Trigonal PdPt3As8 from first principles

PdPt3As8 was built from PtAs2 (Pa-3) by replacing 25% of the Pt by Pd in an ordered pattern.

The geometry is from r2SCAN (VASP, 450 eV cutoff) under symmetry constraints. Values from PBEsol (GPAW) and the machine-learned potential PET-OMAD-S follow a separate relaxation.

Computing times, on virtual CPUs of a shared Intel Xeon server
Method | k-points | One run
r2SCAN (VASP) | 6×6×6 | not given
r2SCAN (GPAW) | 6×6×6 | 3.4 min on 8 CPUs
PBEsol (GPAW) | 6×6×6 | 2.7 min on 4 CPUs
PET-OMAD-S | n/a | under 1 s on 1 CPU
One run is the wall time to compute the 12-atom cell from scratch, at fixed geometry with those k-points, plus any analysis of its bands, orbitals and charges, which differs between methods.

The density of states is a broadened average over interpolated bands, and can be 20% or more from the value at the Fermi level itself.

The crystal is trigonal (R-3). Its primitive cell in fractional coordinates:
a, b, c = 6.014, 6.014, 6.014 Å; α, β, γ = 90.06°, 90.06°, 90.06°
As 0.384 0.384 0.384
As 0.1166 0.6157 0.8842
As 0.8842 0.1166 0.6157
As 0.6157 0.8842 0.1166
As 0.616 0.616 0.616
As 0.8834 0.3843 0.1158
As 0.1158 0.8834 0.3843
As 0.3843 0.1158 0.8834
Pd 0 0 0
Pt 0.5 0 0.5
Pt 0.5 0.5 0
Pt 0 0.5 0.5

Property | r2SCAN | PBEsol | PET-OMAD-S
Formation energy (eV/atom) | −0.546 | −0.490 | −0.479
Volume per atom (Å³) | 18.13 | 17.88 | 17.93
Bulk modulus (GPa) | n/a | n/a | 136
Density of states within 0.4 eV of E_F (states/eV per atom) | 0.09 | 0.11 | n/a

It has no band gap in r2SCAN.

At 0 K, PET-OMAD-S finds no imaginary vibration at the zone centre.